Relaxed structures: CsAuC2

In CsAuC2, one C atom in 32 was replaced by B or N. All runs used one cell of 64 atoms, in which the atoms and the lattice relaxed.

CsAuC2 (P4/mmm), relaxed in r2SCAN:
{"group": "P4/mmm", "cell": {"a": 4.786, "c": 5.192}, "sites": [["Au", "1d", 0.5, 0.5, 0.5], ["C", "2h", 0.5, 0.5, 0.1194], ["Cs", "1a", 0, 0, 0]]}

CsAuC2 (P4/mmm), relaxed in r2SCAN+D3(BJ):
{"group": "P4/mmm", "cell": {"a": 4.736, "c": 5.185}, "sites": [["Au", "1d", 0.5, 0.5, 0.5], ["C", "2h", 0.5, 0.5, 0.1194], ["Cs", "1a", 0, 0, 0]]}

B substituting for C in CsAuC2 (P4/mmm), 1 in 32, spin-polarized, relaxed in r2SCAN:
{"group": "I4mm", "cell": {"a": 13.549, "c": 20.815}, "sites": [["Au", "2a", 0, 0, 0.1328], ["Au", "2a", 0, 0, 0.3826], ["Au", "2a", 0, 0, 0.6302], ["Au", "2a", 0, 0, 0.8781], ["Au", "4b", 0, 0.5, 0.1257], ["Au", "4b", 0, 0.5, 0.3757], ["Au", "8c", 0.2497, 0.2497, 0.3725], ["Au", "8c", 0.2498, 0.2498, 0.6225], ["B", "2a", 0, 0, 0.0373], ["C", "2a", 0, 0, 0.2291], ["C", "2a", 0, 0, 0.2886], ["C", "2a", 0, 0, 0.4767], ["C", "2a", 0, 0, 0.5362], ["C", "2a", 0, 0, 0.7242], ["C", "2a", 0, 0, 0.7838], ["C", "2a", 0, 0, 0.9707], ["C", "4b", 0, 0.5, 0.0305], ["C", "4b", 0, 0.5, 0.2209], ["C", "4b", 0, 0.5, 0.2805], ["C", "4b", 0, 0.5, 0.4709], ["C", "8c", 0.2496, 0.2496, 0.4677], ["C", "8c", 0.2498, 0.2498, 0.5273], ["C", "8c", 0.2498, 0.2498, 0.7177], ["C", "8c", 0.2499, 0.2499, 0.2773], ["Cs", "8d", 0, 0.2498, 0.2479], ["Cs", "8d", 0, 0.2502, 0.5003], ["Cs", "8d", 0, 0.2502, 0.7504], ["Cs", "8d", 0, 0.2512, 0.9968]]}

B substituting for C in CsAuC2 (P4/mmm), 1 in 32, spin-polarized, relaxed in PBEsol:
{"group": "I4mm", "cell": {"a": 13.386, "c": 20.763}, "sites": [["Au", "2a", 0, 0, 0.1351], ["Au", "2a", 0, 0, 0.3846], ["Au", "2a", 0, 0, 0.6322], ["Au", "2a", 0, 0, 0.88], ["Au", "4b", 0, 0.5, 0.1281], ["Au", "4b", 0, 0.5, 0.3781], ["Au", "8c", 0.2497, 0.2497, 0.37], ["Au", "8c", 0.2498, 0.2498, 0.62], ["B", "2a", 0, 0, 0.0394], ["C", "2a", 0, 0, 0.2309], ["C", "2a", 0, 0, 0.291], ["C", "2a", 0, 0, 0.4785], ["C", "2a", 0, 0, 0.5385], ["C", "2a", 0, 0, 0.7259], ["C", "2a", 0, 0, 0.7861], ["C", "2a", 0, 0, 0.9725], ["C", "4b", 0, 0.5, 0.0332], ["C", "4b", 0, 0.5, 0.223], ["C", "4b", 0, 0.5, 0.2832], ["C", "4b", 0, 0.5, 0.473], ["C", "8c", 0.2496, 0.2496, 0.4649], ["C", "8c", 0.2497, 0.2497, 0.525], ["C", "8c", 0.2499, 0.2499, 0.7149], ["C", "8c", 0.25, 0.25, 0.2751], ["Cs", "8d", 0, 0.2497, 0.248], ["Cs", "8d", 0, 0.2501, 0.9978], ["Cs", "8d", 0, 0.2502, 0.7509], ["Cs", "8d", 0, 0.2504, 0.5003]]}

B substituting for C in CsAuC2 (P4/mmm), 1 in 32, spin-polarized, relaxed in r2SCAN+D3(BJ):
{"group": "I4mm", "cell": {"a": 13.406, "c": 20.786}, "sites": [["Au", "2a", 0, 0, 0.1332], ["Au", "2a", 0, 0, 0.383], ["Au", "2a", 0, 0, 0.6307], ["Au", "2a", 0, 0, 0.8786], ["Au", "4b", 0, 0.5, 0.126], ["Au", "4b", 0, 0.5, 0.376], ["Au", "8c", 0.2497, 0.2497, 0.3721], ["Au", "8c", 0.2499, 0.2499, 0.6221], ["B", "2a", 0, 0, 0.0378], ["C", "2a", 0, 0, 0.2296], ["C", "2a", 0, 0, 0.2891], ["C", "2a", 0, 0, 0.4772], ["C", "2a", 0, 0, 0.5366], ["C", "2a", 0, 0, 0.7247], ["C", "2a", 0, 0, 0.7843], ["C", "2a", 0, 0, 0.9712], ["C", "4b", 0, 0.5, 0.0308], ["C", "4b", 0, 0.5, 0.2212], ["C", "4b", 0, 0.5, 0.2808], ["C", "4b", 0, 0.5, 0.4712], ["C", "8c", 0.2496, 0.2496, 0.4673], ["C", "8c", 0.2498, 0.2498, 0.5269], ["C", "8c", 0.2499, 0.2499, 0.7173], ["C", "8c", 0.2499, 0.2499, 0.2769], ["Cs", "8d", 0, 0.2498, 0.2483], ["Cs", "8d", 0, 0.2501, 0.5002], ["Cs", "8d", 0, 0.2502, 0.7501], ["Cs", "8d", 0, 0.2511, 0.997]]}

N substituting for C in CsAuC2 (P4/mmm), 1 in 32, relaxed in r2SCAN:
{"group": "I4mm", "cell": {"a": 13.507, "c": 20.723}, "sites": [["Au", "2a", 0, 0, 0.1245], ["Au", "2a", 0, 0, 0.3737], ["Au", "2a", 0, 0, 0.6253], ["Au", "2a", 0, 0, 0.876], ["Au", "4b", 0, 0.5, 0.1254], ["Au", "4b", 0, 0.5, 0.3754], ["Au", "8c", 0.2479, 0.2479, 0.8745], ["Au", "8c", 0.2481, 0.2481, 0.1246], ["C", "2a", 0, 0, 0.2179], ["C", "2a", 0, 0, 0.2778], ["C", "2a", 0, 0, 0.4695], ["C", "2a", 0, 0, 0.5295], ["C", "2a", 0, 0, 0.721], ["C", "2a", 0, 0, 0.781], ["C", "2a", 0, 0, 0.9707], ["C", "4b", 0, 0.5, 0.0303], ["C", "4b", 0, 0.5, 0.2205], ["C", "4b", 0, 0.5, 0.2803], ["C", "4b", 0, 0.5, 0.4705], ["C", "8c", 0.2475, 0.2475, 0.9696], ["C", "8c", 0.2477, 0.2477, 0.0295], ["C", "8c", 0.2493, 0.2493, 0.7794], ["C", "8c", 0.2493, 0.2493, 0.2196], ["Cs", "8d", 0, 0.2488, 0.5002], ["Cs", "8d", 0, 0.2507, 0.747], ["Cs", "8d", 0, 0.251, 0.2542], ["Cs", "8d", 0, 0.2566, 0.0015], ["N", "2a", 0, 0, 0.0275]]}

N substituting for C in CsAuC2 (P4/mmm), 1 in 32, relaxed in PBEsol:
{"group": "I4mm", "cell": {"a": 13.342, "c": 20.667}, "sites": [["Au", "2a", 0, 0, 0.1247], ["Au", "2a", 0, 0, 0.3741], ["Au", "2a", 0, 0, 0.6259], ["Au", "2a", 0, 0, 0.8767], ["Au", "4b", 0, 0.5, 0.1258], ["Au", "4b", 0, 0.5, 0.3758], ["Au", "8c", 0.2479, 0.2479, 0.8744], ["Au", "8c", 0.248, 0.248, 0.1245], ["C", "2a", 0, 0, 0.218], ["C", "2a", 0, 0, 0.2785], ["C", "2a", 0, 0, 0.4697], ["C", "2a", 0, 0, 0.5303], ["C", "2a", 0, 0, 0.7213], ["C", "2a", 0, 0, 0.7819], ["C", "2a", 0, 0, 0.9713], ["C", "4b", 0, 0.5, 0.031], ["C", "4b", 0, 0.5, 0.2206], ["C", "4b", 0, 0.5, 0.281], ["C", "4b", 0, 0.5, 0.4706], ["C", "8c", 0.2475, 0.2475, 0.9692], ["C", "8c", 0.2476, 0.2476, 0.0296], ["C", "8c", 0.2493, 0.2493, 0.2193], ["C", "8c", 0.2493, 0.2493, 0.7796], ["Cs", "8d", 0, 0.2487, 0.4998], ["Cs", "8d", 0, 0.2508, 0.7468], ["Cs", "8d", 0, 0.251, 0.2535], ["Cs", "8d", 0, 0.2575, 0.0006], ["N", "2a", 0, 0, 0.0286]]}

N substituting for C in CsAuC2 (P4/mmm), 1 in 32, relaxed in r2SCAN+D3(BJ):
{"group": "I4mm", "cell": {"a": 13.363, "c": 20.692}, "sites": [["Au", "2a", 0, 0, 0.1235], ["Au", "2a", 0, 0, 0.3727], ["Au", "2a", 0, 0, 0.6244], ["Au", "2a", 0, 0, 0.8751], ["Au", "4b", 0, 0.5, 0.1256], ["Au", "4b", 0, 0.5, 0.3756], ["Au", "8c", 0.2479, 0.2479, 0.875], ["Au", "8c", 0.2482, 0.2482, 0.125], ["C", "2a", 0, 0, 0.2169], ["C", "2a", 0, 0, 0.2768], ["C", "2a", 0, 0, 0.4685], ["C", "2a", 0, 0, 0.5285], ["C", "2a", 0, 0, 0.7201], ["C", "2a", 0, 0, 0.7801], ["C", "2a", 0, 0, 0.9697], ["C", "4b", 0, 0.5, 0.0305], ["C", "4b", 0, 0.5, 0.2207], ["C", "4b", 0, 0.5, 0.2805], ["C", "4b", 0, 0.5, 0.4707], ["C", "8c", 0.2476, 0.2476, 0.9701], ["C", "8c", 0.2478, 0.2478, 0.03], ["C", "8c", 0.2493, 0.2493, 0.7799], ["C", "8c", 0.2494, 0.2494, 0.2201], ["Cs", "8d", 0, 0.249, 0.4997], ["Cs", "8d", 0, 0.2507, 0.7464], ["Cs", "8d", 0, 0.251, 0.2544], ["Cs", "8d", 0, 0.256, 0.0019], ["N", "2a", 0, 0, 0.0266]]}
